Relaxed structures: Ni3Zn

The amount of Cu in Ni3Zn was varied, by putting it in place of one Zn atom in cells of 32 and 16 atoms. In each cell the atoms and the lattice relaxed.

Cu substituting for Zn in Ni3Zn (Pm-3m), 12.5% Cu, spin-polarized, relaxed in PBEsol (VASP):
{"group": "Pm-3m", "cell": {"a": 7.035}, "sites": [["Cu", "1a", 0, 0, 0], ["Ni", "12i", 0, 0.2488, 0.2488], ["Ni", "12j", 0.2498, 0.2498, 0.5], ["Zn", "1b", 0.5, 0.5, 0.5], ["Zn", "3c", 0, 0.5, 0.5], ["Zn", "3d", 0, 0, 0.5]]}

Cu substituting for Zn in Ni3Zn (Pm-3m), 25% Cu, spin-polarized, relaxed in PBEsol (VASP):
{"group": "Im-3m", "cell": {"a": 7.025}, "sites": [["Cu", "2a", 0, 0, 0], ["Ni", "24h", 0, 0.249, 0.249], ["Zn", "6b", 0, 0, 0.5]]}
